Crystal record: Mn2CoFe3 (P-3m1)

This crystal was derived from CoFe (Pm-3m) by replacing 66.7% of the Co by Mn in an ordered pattern.

We optimised the atoms and lattice with plane-wave PBEsol in VASP, keeping the symmetry. We then ran r2SCAN-L (VASP) and rSCAN (Quantum ESPRESSO) on the result.

Computing times, on virtual CPUs of a shared Intel Xeon server
Method | k-points | One run
PBEsol (VASP) | 11×11×8 | not given
r2SCAN-L (VASP) | 11×11×8 | not given
rSCAN (Quantum ESPRESSO) | 11×11×8 | 8.8 min on 16 CPUs
PBEsol+DMFT (w2dynamics) | 16×16×10 | not given
One run is the wall time to compute the 6-atom cell from scratch, at fixed geometry with those k-points, plus any analysis of its bands, orbitals and charges, which differs between methods. DMFT's k-points and times are for primitive cells, which can have fewer atoms, and one run covers its bands and all the iterations of its loop.

The formation energy's elemental references include antiferromagnetic fcc Mn. The anisotropy is the energy with the spins across an axis, as a mean over such directions, less that with them along it. Here that axis is the crystal's main axis of symmetry. It is the spin-orbit part alone, with no dipolar or shape energy, for a perfectly ordered crystal at 0 K, from the magnetic force theorem on a finer k-mesh than the one listed (in the first method, 19×19×13). In tests on 17 metals, PBEsol gave the measured sign for 16, but came within a factor of two for only 10. r2SCAN-L is an orbital-free form of r2SCAN, which takes the density's Laplacian in place of the kinetic energy density. The spins were started parallel, and another order may lie lower.

data_Mn2CoFe3
_symmetry_space_group_name_H-M 'P-3m1'
_symmetry_Int_Tables_number 164
_cell_length_a 3.935
_cell_length_b 3.935
_cell_length_c 4.818
_cell_angle_alpha 90
_cell_angle_beta 90
_cell_angle_gamma 120
loop_
_atom_site_label
_atom_site_fract_x
_atom_site_fract_y
_atom_site_fract_z
Fe1 0 0 0
Fe2 0.6667 0.3333 0.3343
Mn1 0.3333 0.6667 0.1622
Co1 0 0 0.5

Property | Method and value
Formation energy (eV/atom) | PBEsol gives 0.095
Spin moment per atom (μB) | PBEsol gives 1.77, r2SCAN-L gives 1.87, rSCAN gives 2.76
Volume per atom (Å³) | PBEsol gives 10.77
Magnetocrystalline anisotropy (positive for an easy axis), in meV/atom | PBEsol gives 0.018

It has no band gap in PBEsol, and the states at the Fermi level are mainly Mn d and Fe d. The force field MEAM disagrees on the volume per atom, giving 11.81 Å³. Dynamical mean-field theory (PBEsol+DMFT in w2dynamics; U = 7.3 eV and J = 0.88 eV on Co d; U = 6.6 eV and J = 0.82 eV on Fe d; U = 6 eV and J = 0.76 eV on Mn d) describes the paramagnet at 600 K. Such results depend on U and J. The paramagnet is a bad metal, in which d electrons of Fe scatter too strongly to form quasiparticles, so it has no mass enhancement. It has unscreened d moments of up to 1.8 μB.

In PBEsol it is unstable against its elements.